Relaxed structures: RhCo5Pt2

One point defect at a time was put into RhCo5Pt2: Rh-on-Co antisite (next to 8 Co and 4 Pt); Rh-on-Co antisite (next to 6 Co, 4 Pt and 2 Rh); Rh vacancy. The perfect cell has 32 atoms. Its lattice was held, and the atoms relaxed.

RhCo5Pt2 (I4/mmm), spin-polarized, relaxed in r2SCAN:
{"group": "I4/mmm", "cell": {"a": 5.339, "c": 7.137}, "sites": [["Co", "2a", 0, 0, 0], ["Co", "8f", 0.25, 0.25, 0.25], ["Pt", "4c", 0, 0.5, 0], ["Rh", "2b", 0, 0, 0.5]]}

A neutral Rh-on-Co antisite (next to 8 Co and 4 Pt) in RhCo5Pt2 (I4/mmm), 32-atom cell, spin-polarized, relaxed in r2SCAN:
{"group": "I4/mmm", "cell": {"a": 7.551, "c": 14.274}, "sites": [["Co", "2a", 0, 0, 0], ["Co", "4d", 0, 0.5, 0.25], ["Co", "16n", 0, 0.2515, 0.1261], ["Co", "16n", 0, 0.2541, 0.3745], ["Pt", "8f", 0.25, 0.25, 0.25], ["Pt", "8h", 0.2454, 0.2454, 0], ["Rh", "2b", 0, 0, 0.5], ["Rh", "4c", 0, 0.5, 0], ["Rh", "4e", 0, 0, 0.2514]]}

A neutral Rh-on-Co antisite (next to 8 Co and 4 Pt) in RhCo5Pt2 (I4/mmm), 32-atom cell, spin-polarized, relaxed in PBEsol:
{"group": "I4/mmm", "cell": {"a": 7.36, "c": 14.386}, "sites": [["Co", "2a", 0, 0, 0], ["Co", "4d", 0, 0.5, 0.25], ["Co", "16n", 0, 0.2505, 0.1256], ["Co", "16n", 0, 0.2555, 0.374], ["Pt", "8f", 0.25, 0.25, 0.25], ["Pt", "8h", 0.2462, 0.2462, 0], ["Rh", "2b", 0, 0, 0.5], ["Rh", "4c", 0, 0.5, 0], ["Rh", "4e", 0, 0, 0.2511]]}

A neutral Rh-on-Co antisite (next to 6 Co, 4 Pt and 2 Rh) in RhCo5Pt2 (I4/mmm), 32-atom cell, spin-polarized, relaxed in r2SCAN:
{"group": "C2/m", "cell": {"a": 16.148, "b": 7.551, "c": 7.551, "beta": 117.88}, "sites": [["Co", "2a", 0, 0, 0], ["Co", "2b", 0, 0.5, 0], ["Co", "2d", 0, 0.5, 0.5], ["Co", "4e", 0.25, 0.25, 0], ["Co", "4f", 0.25, 0.25, 0.5], ["Co", "4i", 0.1249, 0.5, 0.8758], ["Co", "4i", 0.1267, 0, 0.376], ["Co", "4i", 0.2493, 0, 0.2508], ["Co", "4i", 0.2498, 0.5, 0.2501], ["Co", "8j", 0.0001, 0.2494, 0.7504], ["Pt", "8j", 0.125, 0.2509, 0.1252], ["Pt", "8j", 0.1275, 0.2542, 0.6291], ["Rh", "2c", 0, 0, 0.5], ["Rh", "4i", 0.1247, 0.5, 0.3741], ["Rh", "4i", 0.1279, 0, 0.8806]]}

A neutral Rh-on-Co antisite (next to 6 Co, 4 Pt and 2 Rh) in RhCo5Pt2 (I4/mmm), 32-atom cell, spin-polarized, relaxed in PBEsol:
{"group": "C2/m", "cell": {"a": 16.16, "b": 7.36, "c": 7.36, "beta": 117.1}, "sites": [["Co", "2a", 0, 0, 0], ["Co", "2b", 0, 0.5, 0], ["Co", "2d", 0, 0.5, 0.5], ["Co", "4e", 0.25, 0.25, 0], ["Co", "4f", 0.25, 0.25, 0.5], ["Co", "4i", 0.1248, 0.5, 0.8761], ["Co", "4i", 0.128, 0, 0.3765], ["Co", "4i", 0.2491, 0, 0.2508], ["Co", "4i", 0.2497, 0.5, 0.2499], ["Co", "8j", 0.0003, 0.2532, 0.7512], ["Pt", "8j", 0.1247, 0.25, 0.1249], ["Pt", "8j", 0.1272, 0.2538, 0.6283], ["Rh", "2c", 0, 0, 0.5], ["Rh", "4i", 0.125, 0.5, 0.374], ["Rh", "4i", 0.127, 0, 0.8786]]}

A neutral Rh vacancy in RhCo5Pt2 (I4/mmm), 32-atom cell, spin-polarized, relaxed in r2SCAN:
{"group": "I4/mmm", "cell": {"a": 7.551, "c": 14.274}, "sites": [["Co", "4c", 0, 0.5, 0], ["Co", "4e", 0, 0, 0.2519], ["Co", "16n", 0, 0.2447, 0.3761], ["Co", "16n", 0, 0.2517, 0.1245], ["Pt", "8f", 0.25, 0.25, 0.25], ["Pt", "8h", 0.2453, 0.2453, 0.5], ["Rh", "2a", 0, 0, 0], ["Rh", "4d", 0, 0.5, 0.25]]}

A neutral Rh vacancy in RhCo5Pt2 (I4/mmm), 32-atom cell, spin-polarized, relaxed in PBEsol:
{"group": "I4/mmm", "cell": {"a": 7.36, "c": 14.386}, "sites": [["Co", "4c", 0, 0.5, 0], ["Co", "4e", 0, 0, 0.2514], ["Co", "16n", 0, 0.2457, 0.3759], ["Co", "16n", 0, 0.2501, 0.1244], ["Pt", "8f", 0.25, 0.25, 0.25], ["Pt", "8h", 0.2433, 0.2433, 0.5], ["Rh", "2a", 0, 0, 0], ["Rh", "4d", 0, 0.5, 0.25]]}
